Orthorhombic BaCa3Te4 from first principles

BaCa3Te4 was derived from SrCa3S4 (Cmmm) by replacing Sr by Ba, then replacing S by Te.

Structure relaxed by HSE06 in the program VASP. Also run on that structure: mBJ (VASP). Relaxed separately: r2SCAN (VASP) and the machine-learned potential MACE-MPA-0.

Computing times, on virtual CPUs of a shared Intel Xeon server
Method | k-points | One run
HSE06 (VASP) | 2×2×3 | 6 min on 2 CPUs
r2SCAN (VASP) | 4×4×6 | 4.8 min on 2 CPUs
mBJ (VASP) | 4×4×6 | 8.2 min on 1 CPU
MS-PBEl (VASP) | 4×4×6 | 6.2 min on 2 CPUs
DD-RSH-CAM (VASP) | 2×2×3 | 3.5 min on 4 CPUs
MACE-MPA-0 | n/a | under 1 s on 1 CPU
One run is the wall time to compute the 8-atom cell from scratch, at fixed geometry with those k-points, plus any analysis of its bands, orbitals and charges, which differs between methods. One run of DD-RSH-CAM (VASP) leaves out the run for its permittivity. Semilocal runs correct the energies, forces and stresses of HSE06 (VASP) for a coarse k-mesh, and a single run's time leaves them out.

Spin-orbit coupling is left out of the properties listed below, though the crystal holds Te. The HSE06 k-mesh is coarse, which can put its gap about 0.1 eV off.

Band gap (eV): HSE06 gives 2.25, r2SCAN gives 1.90, mBJ gives 2.11
Formation energy (eV/atom): HSE06 gives −1.858, r2SCAN gives −1.936, MACE-MPA-0 gives −1.684
Volume per atom (Å³): HSE06 gives 35.28, r2SCAN gives 35.46, MACE-MPA-0 gives 35.83
Bulk modulus (GPa): HSE06 gives 37, r2SCAN gives 37, MACE-MPA-0 gives 35
Harmonic-mean hole mass (m_e): r2SCAN gives 0.37, mBJ gives 0.42
Shear modulus (GPa): HSE06 gives 22, r2SCAN gives 23, MACE-MPA-0 gives 22
Debye temperature from elasticity (K): HSE06 gives 225, r2SCAN gives 228, MACE-MPA-0 gives 224

In HSE06 the gap is nearly direct; the valence edge is mainly Te p. PBEsol in the program VASP disagrees on the band gap, giving 1.31 eV.

At 0 K, PBEsol in the program VASP finds no imaginary vibration at the zone centre.

{"space_group": "Cmmm (No. 65)", "abc_angstrom": [9.282, 13.115, 4.637], "angles": [90, 90, 90], "sites": [["Te", "4h", 0.2669, 0, 0.5], ["Te", "4i", 0, 0.2584, 0], ["Ca", "2b", 0, 0.5, 0], ["Ca", "4f", 0.25, 0.25, 0.5], ["Ba", "2a", 0, 0, 0]]}

Ba has 6 Te at 3.39 Å; Ca has 6 Te at 3.17 to 3.28 Å.